Relaxed structures: Ta2NbN3

One point defect at a time was put into Ta2NbN3: Nb vacancy; Ta vacancy (3-fold site); Ta vacancy (6-fold site). The perfect cell has 36 atoms. Its lattice was held, and the atoms relaxed.

A neutral Ta vacancy (3-fold site) in Ta2NbN3 (P-6), 36-atom cell, relaxed in PBE:
{"group": "R3", "cell": {"a": 9.062, "c": 17.536}, "sites": [["N", "9b", 0.0677, 0.5327, 0.6667], ["N", "9b", 0.0711, 0.5338, 0.3335], ["N", "9b", 0.073, 0.5351, 0.9998], ["N", "9b", 0.0736, 0.5351, 0.166], ["N", "9b", 0.0751, 0.5359, 0.8325], ["N", "9b", 0.0754, 0.5361, 0.5017], ["Nb", "9b", 0.0013, 0.6677, 0.9175], ["Nb", "9b", 0.0016, 0.668, 0.0826], ["Ta", "3a", 0, 0, 0.1671], ["Ta", "3a", 0, 0, 0.3317], ["Ta", "3a", 0, 0, 0.5007], ["Ta", "3a", 0, 0, 0.6677], ["Ta", "3a", 0, 0, 0.8315], ["Ta", "9b", 0, 0.3348, 0.5843], ["Ta", "9b", 0.0001, 0.3351, 0.7492]]}

A neutral Ta vacancy (6-fold site) in Ta2NbN3 (P-6), 36-atom cell, relaxed in PBE:
{"group": "R3", "cell": {"a": 9.062, "c": 17.536}, "sites": [["N", "9b", 0.0734, 0.209, 0.1641], ["N", "9b", 0.0742, 0.2089, 0.3357], ["N", "9b", 0.0747, 0.2036, 0.0004], ["N", "9b", 0.0752, 0.2012, 0.6661], ["N", "9b", 0.0752, 0.2016, 0.499], ["N", "9b", 0.0754, 0.2031, 0.8348], ["Nb", "9b", 0.0027, 0.3412, 0.9166], ["Nb", "9b", 0.0029, 0.3359, 0.4167], ["Ta", "3a", 0, 0, 0.0895], ["Ta", "3a", 0, 0, 0.4104], ["Ta", "3a", 0, 0, 0.5815], ["Ta", "3a", 0, 0, 0.7504], ["Ta", "3a", 0, 0, 0.9187], ["Ta", "9b", 0.0007, 0.6636, 0.8323], ["Ta", "9b", 0.0013, 0.6644, 0.0009]]}
